Relaxed structures: Pb4S2SeTe

In Pb4S2SeTe, every Pb atom was replaced by Mg, Sn or Hg. Each began in the structure of Pb4S2SeTe, and the atoms and the lattice relaxed within its symmetry.

Pb4S2SeTe (Cm), relaxed in PBEsol:
{"group": "Cm", "cell": {"a": 14.296, "b": 4.303, "c": 7.427, "beta": 99.79}, "sites": [["Pb", "2a", 0.011, 0, 0.9795], ["Pb", "2a", 0.2422, 0.5, 0.2568], ["Pb", "2a", 0.249, 0, 0.7389], ["Pb", "2a", 0.4966, 0, 0.5232], ["S", "2a", 0.1353, 0.5, 0.878], ["S", "2a", 0.3716, 0.5, 0.6244], ["Se", "2a", 0.1149, 0, 0.3731], ["Te", "2a", 0.3794, 0, 0.126]]}

Pb4S2SeTe (Cm), relaxed in r2SCAN:
{"group": "Cm", "cell": {"a": 14.482, "b": 4.358, "c": 7.526, "beta": 99.77}, "sites": [["Pb", "2a", 0.0103, 0, 0.9804], ["Pb", "2a", 0.2411, 0.5, 0.2537], ["Pb", "2a", 0.2492, 0, 0.739], ["Pb", "2a", 0.4959, 0, 0.5206], ["S", "2a", 0.135, 0.5, 0.879], ["S", "2a", 0.3728, 0.5, 0.6261], ["Se", "2a", 0.1165, 0, 0.3747], ["Te", "2a", 0.3792, 0, 0.1265]]}

Pb4S2SeTe (Cm), relaxed in HSE06:
{"group": "Cm", "cell": {"a": 14.458, "b": 4.349, "c": 7.523, "beta": 99.83}, "sites": [["Pb", "2a", 0.01, 0, 0.9805], ["Pb", "2a", 0.2409, 0.5, 0.2525], ["Pb", "2a", 0.2493, 0, 0.7392], ["Pb", "2a", 0.4958, 0, 0.5199], ["S", "2a", 0.1348, 0.5, 0.8794], ["S", "2a", 0.3732, 0.5, 0.6267], ["Se", "2a", 0.1168, 0, 0.3748], ["Te", "2a", 0.3793, 0, 0.1269]]}

Mg4S2SeTe (Cm), relaxed in PBEsol:
{"group": "Cm", "cell": {"a": 12.728, "b": 3.845, "c": 6.709, "beta": 100.22}, "sites": [["Mg", "2a", 0.0044, 0.5, 0.4717], ["Mg", "2a", 0.2505, 0.5, 0.264], ["Mg", "2a", 0.2564, 0, 0.7329], ["Mg", "2a", 0.4878, 0.5, 0.0285], ["S", "2a", 0.1253, 0, 0.3719], ["S", "2a", 0.3743, 0, 0.134], ["Se", "2a", 0.3781, 0.5, 0.6209], ["Te", "2a", 0.1232, 0.5, 0.8761]]}

Mg4S2SeTe (Cm), relaxed in r2SCAN:
{"group": "Cm", "cell": {"a": 12.796, "b": 3.862, "c": 6.756, "beta": 100.11}, "sites": [["Mg", "2a", 0.0042, 0.5, 0.4735], ["Mg", "2a", 0.2512, 0.5, 0.2632], ["Mg", "2a", 0.2546, 0, 0.7283], ["Mg", "2a", 0.4882, 0.5, 0.0286], ["S", "2a", 0.1251, 0, 0.3719], ["S", "2a", 0.3762, 0, 0.1367], ["Se", "2a", 0.3766, 0.5, 0.6209], ["Te", "2a", 0.1239, 0.5, 0.8769]]}

Mg4S2SeTe (Cm), relaxed in HSE06:
{"group": "Cm", "cell": {"a": 12.769, "b": 3.854, "c": 6.742, "beta": 100.14}, "sites": [["Mg", "2a", 0.0045, 0.5, 0.4727], ["Mg", "2a", 0.2512, 0.5, 0.2635], ["Mg", "2a", 0.2547, 0, 0.7284], ["Mg", "2a", 0.4878, 0.5, 0.0289], ["S", "2a", 0.1251, 0, 0.3717], ["S", "2a", 0.376, 0, 0.1367], ["Se", "2a", 0.377, 0.5, 0.6212], ["Te", "2a", 0.1238, 0.5, 0.8768]]}

Sn4S2SeTe (Cm), relaxed in r2SCAN:
{"group": "Cm", "cell": {"a": 15.104, "b": 4.22, "c": 7.155, "beta": 97.6}, "sites": [["S", "2a", 0.1546, 0.5, 0.8872], ["S", "2a", 0.3883, 0.5, 0.6339], ["Se", "2a", 0.1253, 0, 0.3778], ["Sn", "2a", 0.2279, 0.5, 0.2435], ["Sn", "2a", 0.2397, 0, 0.7411], ["Sn", "2a", 0.4855, 0, 0.5176], ["Sn", "2a", 0.4937, 0.5, 0.9693], ["Te", "2a", 0.3851, 0, 0.1296]]}

Sn4S2SeTe (Cm), relaxed in HSE06:
{"group": "Cm", "cell": {"a": 14.907, "b": 4.219, "c": 7.181, "beta": 97.96}, "sites": [["S", "2a", 0.1524, 0.5, 0.8862], ["S", "2a", 0.3873, 0.5, 0.6344], ["Se", "2a", 0.1246, 0, 0.377], ["Sn", "2a", 0.2285, 0.5, 0.2423], ["Sn", "2a", 0.2404, 0, 0.7418], ["Sn", "2a", 0.4865, 0, 0.5182], ["Sn", "2a", 0.4953, 0.5, 0.9707], ["Te", "2a", 0.3851, 0, 0.1294]]}

Hg4S2SeTe (Cm), unstable to distortion according to a learned potential, relaxed in PBEsol:
{"group": "Cm", "cell": {"a": 13.438, "b": 3.976, "c": 7.108, "beta": 101.56}, "sites": [["Hg", "2a", 0.0003, 0.5, 0.4705], ["Hg", "2a", 0.2478, 0.5, 0.2614], ["Hg", "2a", 0.2578, 0, 0.7424], ["Hg", "2a", 0.4941, 0.5, 0.0312], ["S", "2a", 0.1188, 0, 0.4105], ["S", "2a", 0.3807, 0, 0.0936], ["Se", "2a", 0.3726, 0.5, 0.5861], ["Te", "2a", 0.128, 0.5, 0.9042]]}

Hg4S2SeTe (Cm), unstable to distortion according to a learned potential, relaxed in r2SCAN:
{"group": "Cm", "cell": {"a": 14.368, "b": 4.069, "c": 7.658, "beta": 108.73}, "sites": [["Hg", "2a", 0.0231, 0, 0.002], ["Hg", "2a", 0.2471, 0, 0.7319], ["Hg", "2a", 0.2541, 0.5, 0.249], ["Hg", "2a", 0.4854, 0, 0.5102], ["S", "2a", 0.1324, 0.5, 0.9514], ["S", "2a", 0.3679, 0.5, 0.5545], ["Se", "2a", 0.1013, 0, 0.4444], ["Te", "2a", 0.3888, 0, 0.0566]]}

Hg4S2SeTe (Cm), held on the lattice of Pb4S2SeTe, relaxed in PBEsol:
{"group": "Cm", "cell": {"a": 14.295, "b": 4.302, "c": 7.428, "beta": 99.8}, "sites": [["Hg", "2a", 0.2498, 0.5, 0.2647], ["Hg", "2a", 0.2507, 0, 0.7221], ["Hg", "2a", 0.4842, 0, 0.6108], ["Hg", "2a", 0.4986, 0.5, 0.985], ["S", "2a", 0.0985, 0.5, 0.9213], ["S", "2a", 0.4019, 0.5, 0.5369], ["Se", "2a", 0.1628, 0, 0.4], ["Te", "2a", 0.3536, 0, 0.0592]]}

Hg4S2SeTe (Cm), held on the lattice of Pb4S2SeTe, relaxed in r2SCAN:
{"group": "Cm", "cell": {"a": 14.498, "b": 4.359, "c": 7.547, "beta": 99.45}, "sites": [["Hg", "2a", 0.2493, 0, 0.7247], ["Hg", "2a", 0.2523, 0.5, 0.2829], ["Hg", "2a", 0.4853, 0, 0.6065], ["Hg", "2a", 0.497, 0.5, 0.9805], ["S", "2a", 0.0941, 0.5, 0.9142], ["S", "2a", 0.4067, 0.5, 0.5308], ["Se", "2a", 0.1641, 0, 0.4057], ["Te", "2a", 0.3513, 0, 0.0548]]}
